Relaxed structures: FeGe2

In FeGe2, one Fe atom in 8 was replaced by Li or Au. All runs used one cell of 24 atoms, in which the atoms and the lattice relaxed.

Li substituting for Fe in FeGe2 (I4/mcm), 1 in 8, spin-polarized, relaxed in r2SCAN:
{"group": "I422", "cell": {"a": 8.378, "c": 9.916}, "sites": [["Fe", "2b", 0, 0, 0.5], ["Fe", "4c", 0, 0.5, 0], ["Fe", "4d", 0, 0.5, 0.25], ["Fe", "4e", 0, 0, 0.2533], ["Ge", "16k", 0.0933, 0.2529, 0.8623], ["Ge", "16k", 0.0962, 0.2506, 0.3729], ["Li", "2a", 0, 0, 0]]}

Li substituting for Fe in FeGe2 (I4/mcm), 1 in 8, spin-polarized, relaxed in PBEsol:
{"group": "I422", "cell": {"a": 8.214, "c": 9.856}, "sites": [["Fe", "2b", 0, 0, 0.5], ["Fe", "4c", 0, 0.5, 0], ["Fe", "4d", 0, 0.5, 0.25], ["Fe", "4e", 0, 0, 0.2459], ["Ge", "16k", 0.0914, 0.2544, 0.8659], ["Ge", "16k", 0.0938, 0.2479, 0.3755], ["Li", "2a", 0, 0, 0]]}

Au substituting for Fe in FeGe2 (I4/mcm), 1 in 8, spin-polarized, relaxed in r2SCAN:
{"group": "I422", "cell": {"a": 8.443, "c": 10.051}, "sites": [["Au", "2a", 0, 0, 0], ["Fe", "2b", 0, 0, 0.5], ["Fe", "4c", 0, 0.5, 0], ["Fe", "4d", 0, 0.5, 0.25], ["Fe", "4e", 0, 0, 0.2607], ["Ge", "16k", 0.0969, 0.2564, 0.8591], ["Ge", "16k", 0.097, 0.2516, 0.3747]]}

Au substituting for Fe in FeGe2 (I4/mcm), 1 in 8, spin-polarized, relaxed in PBEsol:
{"group": "I422", "cell": {"a": 8.277, "c": 9.988}, "sites": [["Au", "2a", 0, 0, 0], ["Fe", "2b", 0, 0, 0.5], ["Fe", "4c", 0, 0.5, 0], ["Fe", "4d", 0, 0.5, 0.25], ["Fe", "4e", 0, 0, 0.2589], ["Ge", "16k", 0.0948, 0.2588, 0.8622], ["Ge", "16k", 0.095, 0.251, 0.377]]}
